Computed properties of PdCo3SiGe3 (Cm)

The starting structure is that of CoGe (C2/m), with 1/4 of the Ge replaced by Si and 1/4 of the Co replaced by Pd in one ordered arrangement.

How was it computed?
Our DFT code relaxed the cell in r2SCAN, with our DFT code's soft PAW datasets, plane waves to 500 eV, Gaussian smearing of 0.1 eV. That geometry also served for the hybrid HSE06 (our DFT code). A copy was also relaxed with PBEsol (our DFT code).

Computing times, on virtual CPUs of a shared AMD EPYC server
Method | k-points | One run
r2SCAN (our DFT code) | 10×10×7 | 2.1 min on 2 CPUs
r2SCAN (VASP) | 10×10×7 | not given
PBEsol (our DFT code) | 10×10×7 | 2.1 min on 1 CPU
r2SCAN (our DFT code, second run) | 10×10×7 | 2.7 min on 1 CPU
HSE06 (our DFT code) | 10×10×7 | 2 min on 12 CPUs
HSE12s (our DFT code) | 10×10×7 | 2.2 min on 12 CPUs
One run is the wall time to compute the 8-atom cell from scratch, at fixed geometry with those k-points, plus any analysis of its bands, orbitals and charges, which differs between methods.

The properties listed below are for a state with no moment on Co. HSE06 tends to make a metal's bands too wide and its moments too large, so a GGA is often nearer to measurement. The density of states is a broadened average over interpolated bands, and can be 20% or more from the value at the Fermi level itself.

Where are the atoms?
The crystal is monoclinic (Cm). Its primitive cell in POSCAR format:
PdCo3SiGe3
1.0
5.8044 -1.7927 -0.5389
5.8044 1.7927 -0.5389
-1.2533 0 5.292
Si Co Ge Pd
1 3 3 1
Direct
0.8117 0.8117 0.1072
0.0097 0.0097 0.0232
0.7749 0.7749 0.681
0.2481 0.2481 0.3057
0.1741 0.1741 0.8355
0.603 0.603 0.3085
0.4102 0.4102 0.7516
0.9685 0.9685 0.4873

What does the calculation predict?
Formation energy (eV/atom): r2SCAN gives −0.118, PBEsol gives −0.310
Volume per atom (Å³): r2SCAN gives 13.46, PBEsol gives 13.28
Bulk modulus (GPa): PBEsol gives 169
Density of states at E_F (states/eV per atom): r2SCAN gives 0.53, HSE06 gives 0.27, PBEsol gives 0.56

It has no band gap in r2SCAN, and the states at the Fermi level are mainly Co d. It has none in HSE06 or HSE12s either.

What is known of its stability?
At 0 K, PBEsol finds no imaginary vibration at the zone centre, though the machine-learned potential SevenNet-l3i5 finds it unstable, with imaginary vibration in a supercell of 64 atoms (down to 44i cm⁻¹).